Relaxed structures: Pb2Si4CGe5

Hydrostatic pressure was applied to Pb2Si4CGe5. The atoms and the lattice relaxed at each pressure.

Pb2Si4CGe5 (P3m1), unstable to distortion according to a learned potential, relaxed in r2SCAN+rVV10 (our DFT code):
{"group": "P3m1", "cell": {"a": 3.455, "c": 25.051}, "sites": [["C", "1a", 0, 0, 0.359], ["Ge", "1a", 0, 0, 0.8731], ["Ge", "1b", "1/3", "2/3", 0.0192], ["Ge", "1b", "1/3", "2/3", 0.5899], ["Ge", "1c", "2/3", "1/3", 0.2431], ["Ge", "1c", "2/3", "1/3", 0.734], ["Pb", "1a", 0, 0, 0.4572], ["Pb", "1b", "1/3", "2/3", 0.1502], ["Si", "1a", 0, 0, 0.9675], ["Si", "1b", "1/3", "2/3", 0.6863], ["Si", "1c", "2/3", "1/3", 0.3424], ["Si", "1c", "2/3", "1/3", 0.828]]}

Pb2Si4CGe5 (P3m1), unstable to distortion according to a learned potential, relaxed in rVV10 (our DFT code):
{"group": "P3m1", "cell": {"a": 3.525, "c": 25.402}, "sites": [["C", "1a", 0, 0, 0.3606], ["Ge", "1a", 0, 0, 0.8723], ["Ge", "1b", "1/3", "2/3", 0.0189], ["Ge", "1b", "1/3", "2/3", 0.589], ["Ge", "1c", "2/3", "1/3", 0.2441], ["Ge", "1c", "2/3", "1/3", 0.7333], ["Pb", "1a", 0, 0, 0.4594], ["Pb", "1b", "1/3", "2/3", 0.1478], ["Si", "1a", 0, 0, 0.9671], ["Si", "1b", "1/3", "2/3", 0.686], ["Si", "1c", "2/3", "1/3", 0.3438], ["Si", "1c", "2/3", "1/3", 0.8277]]}

Pb2Si4CGe5 (P3m1), unstable to distortion according to a learned potential, relaxed in LDA (CP2K):
{"group": "P3m1", "cell": {"a": 3.395, "c": 24.654}, "sites": [["C", "1a", 0, 0, 0.3609], ["Ge", "1a", 0, 0, 0.8734], ["Ge", "1b", "1/3", "2/3", 0.0218], ["Ge", "1b", "1/3", "2/3", 0.5854], ["Ge", "1c", "2/3", "1/3", 0.2442], ["Ge", "1c", "2/3", "1/3", 0.7324], ["Pb", "1a", 0, 0, 0.4586], ["Pb", "1b", "1/3", "2/3", 0.1503], ["Si", "1a", 0, 0, 0.9686], ["Si", "1b", "1/3", "2/3", 0.6828], ["Si", "1c", "2/3", "1/3", 0.3445], ["Si", "1c", "2/3", "1/3", 0.827]]}

Pb2Si4CGe5 (P3m1), at 1.5 GPa, relaxed in r2SCAN+rVV10 (our DFT code):
{"group": "P3m1", "cell": {"a": 3.424, "c": 24.803}, "sites": [["C", "1a", 0, 0, 0.3602], ["Ge", "1a", 0, 0, 0.8733], ["Ge", "1b", "1/3", "2/3", 0.0206], ["Ge", "1b", "1/3", "2/3", 0.5872], ["Ge", "1c", "2/3", "1/3", 0.2439], ["Ge", "1c", "2/3", "1/3", 0.7329], ["Pb", "1a", 0, 0, 0.4591], ["Pb", "1b", "1/3", "2/3", 0.1499], ["Si", "1a", 0, 0, 0.9681], ["Si", "1b", "1/3", "2/3", 0.6841], ["Si", "1c", "2/3", "1/3", 0.3435], ["Si", "1c", "2/3", "1/3", 0.8272]]}

Pb2Si4CGe5 (P3m1), at 1.5 GPa, relaxed in rVV10 (our DFT code):
{"group": "P3m1", "cell": {"a": 3.488, "c": 25.159}, "sites": [["C", "1a", 0, 0, 0.3615], ["Ge", "1a", 0, 0, 0.8725], ["Ge", "1b", "1/3", "2/3", 0.0202], ["Ge", "1b", "1/3", "2/3", 0.5862], ["Ge", "1c", "2/3", "1/3", 0.2449], ["Ge", "1c", "2/3", "1/3", 0.7322], ["Pb", "1a", 0, 0, 0.4611], ["Pb", "1b", "1/3", "2/3", 0.148], ["Si", "1a", 0, 0, 0.9677], ["Si", "1b", "1/3", "2/3", 0.6837], ["Si", "1c", "2/3", "1/3", 0.3449], ["Si", "1c", "2/3", "1/3", 0.8269]]}

Pb2Si4CGe5 (P3m1), at 1.5 GPa, relaxed in LDA (CP2K):
{"group": "P3m1", "cell": {"a": 3.366, "c": 24.436}, "sites": [["C", "1a", 0, 0, 0.3618], ["Ge", "1a", 0, 0, 0.8737], ["Ge", "1b", "1/3", "2/3", 0.0231], ["Ge", "1b", "1/3", "2/3", 0.5829], ["Ge", "1c", "2/3", "1/3", 0.2448], ["Ge", "1c", "2/3", "1/3", 0.7315], ["Pb", "1a", 0, 0, 0.4602], ["Pb", "1b", "1/3", "2/3", 0.15], ["Si", "1a", 0, 0, 0.9692], ["Si", "1b", "1/3", "2/3", 0.6807], ["Si", "1c", "2/3", "1/3", 0.3455], ["Si", "1c", "2/3", "1/3", 0.8264]]}

Pb2Si4CGe5 (P3m1), at 3 GPa, relaxed in r2SCAN+rVV10 (our DFT code):
{"group": "P3m1", "cell": {"a": 3.396, "c": 24.609}, "sites": [["C", "1a", 0, 0, 0.3609], ["Ge", "1a", 0, 0, 0.8736], ["Ge", "1b", "1/3", "2/3", 0.0218], ["Ge", "1b", "1/3", "2/3", 0.585], ["Ge", "1c", "2/3", "1/3", 0.2444], ["Ge", "1c", "2/3", "1/3", 0.7321], ["Pb", "1a", 0, 0, 0.4604], ["Pb", "1b", "1/3", "2/3", 0.1497], ["Si", "1a", 0, 0, 0.9687], ["Si", "1b", "1/3", "2/3", 0.6823], ["Si", "1c", "2/3", "1/3", 0.3444], ["Si", "1c", "2/3", "1/3", 0.8267]]}

Pb2Si4CGe5 (P3m1), at 3 GPa, relaxed in rVV10 (our DFT code):
{"group": "P3m1", "cell": {"a": 3.453, "c": 24.977}, "sites": [["C", "1a", 0, 0, 0.3621], ["Ge", "1a", 0, 0, 0.8728], ["Ge", "1b", "1/3", "2/3", 0.0216], ["Ge", "1b", "1/3", "2/3", 0.584], ["Ge", "1c", "2/3", "1/3", 0.2456], ["Ge", "1c", "2/3", "1/3", 0.7315], ["Pb", "1a", 0, 0, 0.4623], ["Pb", "1b", "1/3", "2/3", 0.148], ["Si", "1a", 0, 0, 0.9681], ["Si", "1b", "1/3", "2/3", 0.6817], ["Si", "1c", "2/3", "1/3", 0.3458], ["Si", "1c", "2/3", "1/3", 0.8263]]}

Pb2Si4CGe5 (P3m1), at 3 GPa, relaxed in LDA (CP2K):
{"group": "P3m1", "cell": {"a": 3.338, "c": 24.272}, "sites": [["C", "1a", 0, 0, 0.3624], ["Ge", "1a", 0, 0, 0.8742], ["Ge", "1b", "1/3", "2/3", 0.0243], ["Ge", "1b", "1/3", "2/3", 0.581], ["Ge", "1c", "2/3", "1/3", 0.2452], ["Ge", "1c", "2/3", "1/3", 0.7309], ["Pb", "1a", 0, 0, 0.4612], ["Pb", "1b", "1/3", "2/3", 0.1498], ["Si", "1a", 0, 0, 0.9698], ["Si", "1b", "1/3", "2/3", 0.6791], ["Si", "1c", "2/3", "1/3", 0.3461], ["Si", "1c", "2/3", "1/3", 0.826]]}

Pb2Si4CGe5 (P3m1), at 4.5 GPa, relaxed in r2SCAN+rVV10 (our DFT code):
{"group": "P3m1", "cell": {"a": 3.37, "c": 24.454}, "sites": [["C", "1a", 0, 0, 0.3614], ["Ge", "1a", 0, 0, 0.8739], ["Ge", "1b", "1/3", "2/3", 0.0229], ["Ge", "1b", "1/3", "2/3", 0.5833], ["Ge", "1c", "2/3", "1/3", 0.2447], ["Ge", "1c", "2/3", "1/3", 0.7316], ["Pb", "1a", 0, 0, 0.4613], ["Pb", "1b", "1/3", "2/3", 0.1497], ["Si", "1a", 0, 0, 0.9692], ["Si", "1b", "1/3", "2/3", 0.6808], ["Si", "1c", "2/3", "1/3", 0.3449], ["Si", "1c", "2/3", "1/3", 0.8262]]}

Pb2Si4CGe5 (P3m1), at 4.5 GPa, relaxed in rVV10 (our DFT code):
{"group": "P3m1", "cell": {"a": 3.424, "c": 24.811}, "sites": [["C", "1a", 0, 0, 0.3627], ["Ge", "1a", 0, 0, 0.8731], ["Ge", "1b", "1/3", "2/3", 0.0224], ["Ge", "1b", "1/3", "2/3", 0.5822], ["Ge", "1c", "2/3", "1/3", 0.2462], ["Ge", "1c", "2/3", "1/3", 0.731], ["Pb", "1a", 0, 0, 0.4632], ["Pb", "1b", "1/3", "2/3", 0.148], ["Si", "1a", 0, 0, 0.9685], ["Si", "1b", "1/3", "2/3", 0.6802], ["Si", "1c", "2/3", "1/3", 0.3464], ["Si", "1c", "2/3", "1/3", 0.8259]]}

Pb2Si4CGe5 (P3m1), at 4.5 GPa, relaxed in LDA (CP2K):
{"group": "P3m1", "cell": {"a": 3.31, "c": 24.154}, "sites": [["C", "1a", 0, 0, 0.3628], ["Ge", "1a", 0, 0, 0.8746], ["Ge", "1b", "1/3", "2/3", 0.0256], ["Ge", "1b", "1/3", "2/3", 0.5795], ["Ge", "1c", "2/3", "1/3", 0.2457], ["Ge", "1c", "2/3", "1/3", 0.7302], ["Pb", "1a", 0, 0, 0.462], ["Pb", "1b", "1/3", "2/3", 0.1497], ["Si", "1a", 0, 0, 0.9704], ["Si", "1b", "1/3", "2/3", 0.6776], ["Si", "1c", "2/3", "1/3", 0.3466], ["Si", "1c", "2/3", "1/3", 0.8253]]}

Pb2Si4CGe5 (P3m1), at 6 GPa, relaxed in r2SCAN+rVV10 (our DFT code):
{"group": "P3m1", "cell": {"a": 3.346, "c": 24.318}, "sites": [["C", "1a", 0, 0, 0.3619], ["Ge", "1a", 0, 0, 0.8743], ["Ge", "1b", "1/3", "2/3", 0.0238], ["Ge", "1b", "1/3", "2/3", 0.5819], ["Ge", "1c", "2/3", "1/3", 0.2449], ["Ge", "1c", "2/3", "1/3", 0.7312], ["Pb", "1a", 0, 0, 0.462], ["Pb", "1b", "1/3", "2/3", 0.1495], ["Si", "1a", 0, 0, 0.9696], ["Si", "1b", "1/3", "2/3", 0.6796], ["Si", "1c", "2/3", "1/3", 0.3454], ["Si", "1c", "2/3", "1/3", 0.8259]]}

Pb2Si4CGe5 (P3m1), at 6 GPa, relaxed in rVV10 (our DFT code):
{"group": "P3m1", "cell": {"a": 3.398, "c": 24.672}, "sites": [["C", "1a", 0, 0, 0.3631], ["Ge", "1a", 0, 0, 0.8734], ["Ge", "1b", "1/3", "2/3", 0.0235], ["Ge", "1b", "1/3", "2/3", 0.581], ["Ge", "1c", "2/3", "1/3", 0.2466], ["Ge", "1c", "2/3", "1/3", 0.7305], ["Pb", "1a", 0, 0, 0.4641], ["Pb", "1b", "1/3", "2/3", 0.1477], ["Si", "1a", 0, 0, 0.9689], ["Si", "1b", "1/3", "2/3", 0.6789], ["Si", "1c", "2/3", "1/3", 0.3468], ["Si", "1c", "2/3", "1/3", 0.8254]]}
